Relaxed structures: Ag2SbGaSe4

The Ag and Sb atoms of Ag2SbGaSe4 were arranged in different patterns on the sites that they share. All patterns used one cell of 16 atoms with 6 of these sites, and the atoms and the lattice relaxed.

Ag2SbGaSe4 (C2), relaxed in r2SCAN (VASP):
{"group": "C2", "cell": {"a": 8.617, "b": 12.012, "c": 6.093, "beta": 134.99}, "sites": [["Ag", "2a", 0, 0.0003, 0], ["Ag", "2b", 0, 0.75, 0.5], ["Ga", "2a", 0, 0.4998, 0], ["Sb", "2b", 0, 0.2499, 0.5], ["Se", "4c", 0.2226, 0.6133, 0.4654], ["Se", "4c", 0.2431, 0.3867, 0.0201]]}

Ag2SbGaSe4 (C2), relaxed in PBEsol (VASP):
{"group": "C2", "cell": {"a": 8.495, "b": 11.992, "c": 6.009, "beta": 134.96}, "sites": [["Ag", "2a", 0, 0.0001, 0], ["Ag", "2b", 0, 0.2501, 0.5], ["Ga", "2a", 0, 0.5, 0], ["Sb", "2b", 0, 0.75, 0.5], ["Se", "4c", 0.2236, 0.3865, 0.9745], ["Se", "4c", 0.2489, 0.6134, 0.4725]]}

Ag2SbGaSe4 (Fmm2), relaxed in r2SCAN (VASP):
{"group": "Fmm2", "cell": {"a": 7.86, "b": 9.434, "c": 11.393}, "sites": [["Ag", "8b", 0.25, 0.25, 0.2394], ["Ga", "4a", 0, 0, 0.5024], ["Sb", "4a", 0, 0, 0.9678], ["Se", "8c", 0, 0.2164, 0.3955], ["Se", "8d", 0.2456, 0, 0.13]]}

Ag2SbGaSe4 (Fmm2), relaxed in PBEsol (VASP) (doubtful: it relaxed to a cell whose proportions differ from the given one's by over 8%):
{"group": "Fmm2", "cell": {"a": 7.896, "b": 9.389, "c": 11.019}, "sites": [["Ag", "8b", 0.25, 0.25, 0.2397], ["Ga", "4a", 0, 0, 0.5044], ["Sb", "4a", 0, 0, 0.9632], ["Se", "8c", 0, 0.2181, 0.3932], ["Se", "8d", 0.2448, 0, 0.1332]]}

Ag2SbGaSe4 (Aem2), unstable to distortion according to a learned potential, relaxed in PBEsol (VASP):
{"group": "Aem2", "cell": {"a": 8.34, "b": 8.749, "c": 11.892}, "sites": [["Ag", "4b", 0.5, 0, 0.0099], ["Ag", "4c", 0.2686, 0.25, 0.7551], ["Ga", "4c", 0.2643, 0.25, 0.2477], ["Sb", "4a", 0, 0, 0.4949], ["Se", "4c", 0.0074, 0.25, 0.1448], ["Se", "4c", 0.4855, 0.25, 0.1244], ["Se", "8d", 0.2641, 0.0157, 0.3616]]}
